Relaxed structures: Ti2MoGe2Si4

Films of Ti2MoGe2Si4 with (001) faces were cut to different thicknesses. Each has the bulk's composition, and bare surfaces. Indices refer to the conventional cell of the ordered crystal (C222). The in-plane lattice was held at the bulk's, and all atoms relaxed.

Ti2MoGe2Si4 (C222), relaxed in r2SCAN+SOC:
{"group": "C222", "cell": {"a": 4.754, "b": 8.268, "c": 6.546}, "sites": [["Ge", "4g", 0, 0.167, 0], ["Mo", "2b", 0, 0.5, 0], ["Si", "8l", 0.2403, 0.077, 0.6645], ["Ti", "4k", 0.25, 0.25, 0.3382]]}

The (001) surface of Ti2MoGe2Si4 (C222), 6.5 Å film, relaxed in r2SCAN:
9
Lattice="4.7679 0.0032 0 -2.3709 4.1184 0 0 0 17.4109" pbc="T T F"
Si 3.514 0.786 6.475
Ti 1.199 2.061 6.488
Si -1.117 3.336 6.475
Ge 1.18 0.679 8.705
Mo -1.185 2.059 8.705
Ge 1.217 3.442 8.705
Ti 2.384 0.002 10.923
Si -0.047 1.477 10.936
Si 2.444 2.644 10.936

The (001) surface of Ti2MoGe2Si4 (C222), 6.5 Å film, relaxed in PBEsol:
9
Lattice="4.7419 -0.0005 0 -2.3611 4.1013 0 0 0 17.4109" pbc="T T F"
Si 3.516 0.759 6.489
Ti 1.19 2.05 6.492
Si -1.135 3.342 6.489
Ge 1.18 0.679 8.705
Mo -1.181 2.051 8.705
Ge 1.201 3.422 8.705
Ti 2.371 0 10.919
Si -0.041 1.442 10.922
Si 2.422 2.659 10.922

The (001) surface of Ti2MoGe2Si4 (C222), 13.1 Å film, relaxed in r2SCAN:
18
Lattice="4.7679 0.0032 0 -2.3709 4.1184 0 0 0 23.9412" pbc="T T F"
Si 3.551 0.804 6.476
Ti 1.199 2.061 6.453
Si -1.154 3.318 6.476
Ge 1.185 0.691 8.657
Mo -1.185 2.059 8.742
Ge 1.212 3.431 8.657
Ti 2.384 0.002 10.891
Si -0.009 1.307 10.9
Si 2.406 2.814 10.9
Si 3.642 0.668 13.041
Si -1.245 3.454 13.041
Ti 1.199 2.061 13.05
Mo -1.185 2.059 15.199
Ge 1.192 0.678 15.284
Ge 1.205 3.444 15.284
Ti 2.384 0.002 17.488
Si -0.081 1.454 17.466
Si 2.479 2.667 17.466

The (001) surface of Ti2MoGe2Si4 (C222), 13.1 Å film, relaxed in PBEsol:
18
Lattice="4.7419 -0.0005 0 -2.3611 4.1013 0 0 0 23.9412" pbc="T T F"
Si 3.535 0.775 6.494
Ti 1.19 2.05 6.469
Si -1.154 3.326 6.494
Ge 1.18 0.691 8.669
Mo -1.181 2.051 8.745
Ge 1.2 3.41 8.669
Ti 2.371 0 10.892
Si -0.006 1.312 10.903
Si 2.387 2.789 10.903
Si 3.611 0.664 13.039
Ti 1.19 2.05 13.049
Si -1.23 3.437 13.039
Mo -1.181 2.051 15.196
Ge 1.191 0.674 15.272
Ge 1.19 3.427 15.272
Si -0.065 1.433 17.447
Si 2.446 2.668 17.447
Ti 2.371 0 17.472

The (001) surface of Ti2MoGe2Si4 (C222), 19.6 Å film, relaxed in r2SCAN:
27
Lattice="4.7679 0.0032 0 -2.3709 4.1184 0 0 0 30.4715" pbc="T T F"
Ti 1.199 2.061 6.447
Si 3.551 0.803 6.472
Si -1.154 3.319 6.472
Ge 1.185 0.692 8.653
Mo -1.185 2.059 8.736
Ge 1.212 3.43 8.653
Ti 2.384 0.002 10.887
Si -0.009 1.304 10.892
Si 2.406 2.818 10.892
Si 3.643 0.677 13.038
Ti 1.199 2.061 13.024
Si -1.246 3.444 13.038
Ge 1.194 0.688 15.236
Mo -1.185 2.059 15.236
Ge 1.203 3.434 15.236
Ti 2.384 0.002 17.447
Si -0.018 1.311 17.433
Si 2.415 2.811 17.433
Si 3.645 0.666 19.58
Ti 1.199 2.061 19.584
Si -1.248 3.456 19.58
Mo -1.185 2.059 21.735
Ge 1.193 0.677 21.818
Ge 1.204 3.444 21.818
Ti 2.384 0.002 24.024
Si -0.08 1.454 23.999
Si 2.477 2.667 23.999

The (001) surface of Ti2MoGe2Si4 (C222), 19.6 Å film, relaxed in PBEsol:
27
Lattice="4.7419 -0.0005 0 -2.3611 4.1013 0 0 0 30.4715" pbc="T T F"
Si 3.535 0.775 6.498
Ti 1.19 2.05 6.47
Si -1.154 3.326 6.498
Ge 1.181 0.693 8.671
Mo -1.181 2.051 8.747
Ge 1.2 3.408 8.671
Ti 2.371 0 10.895
Si -0.006 1.308 10.902
Si 2.387 2.792 10.902
Si 3.612 0.672 13.043
Ti 1.19 2.05 13.032
Si -1.231 3.429 13.043
Ge 1.189 0.685 15.236
Mo -1.181 2.051 15.236
Ge 1.192 3.416 15.236
Ti 2.371 0 17.44
Si -0.014 1.315 17.429
Si 2.395 2.786 17.429
Si 3.613 0.662 19.569
Ti 1.19 2.05 19.577
Si -1.233 3.439 19.569
Mo -1.181 2.051 21.724
Ge 1.192 0.673 21.8
Ge 1.189 3.428 21.8
Ti 2.371 0 24.002
Si -0.064 1.433 23.973
Si 2.445 2.668 23.973

The (001) surface of Ti2MoGe2Si4 (C222), 19.6 Å film, relaxed in r2SCAN+SOC:
27
Lattice="4.7689 0.0028 0 -2.3717 4.1197 0 0 0 30.4715" pbc="T T F"
Ti 1.199 2.061 6.448
Si 3.55 0.804 6.471
Si -1.152 3.319 6.471
Ge 1.185 0.691 8.653
Mo -1.186 2.06 8.737
Ge 1.212 3.431 8.653
Ti 2.384 0.001 10.887
Si -0.009 1.304 10.892
Si 2.406 2.819 10.892
Si 3.644 0.677 13.038
Ti 1.199 2.061 13.024
Si -1.247 3.445 13.038
Ge 1.194 0.688 15.236
Mo -1.186 2.06 15.236
Ge 1.203 3.435 15.236
Ti 2.384 0.001 17.447
Si -0.018 1.311 17.434
Si 2.416 2.811 17.434
Si 3.646 0.665 19.58
Ti 1.199 2.061 19.584
Si -1.249 3.457 19.58
Mo -1.186 2.06 21.735
Ge 1.193 0.678 21.819
Ge 1.204 3.445 21.819
Ti 2.384 0.001 24.023
Si -0.08 1.457 24
Si 2.478 2.666 24
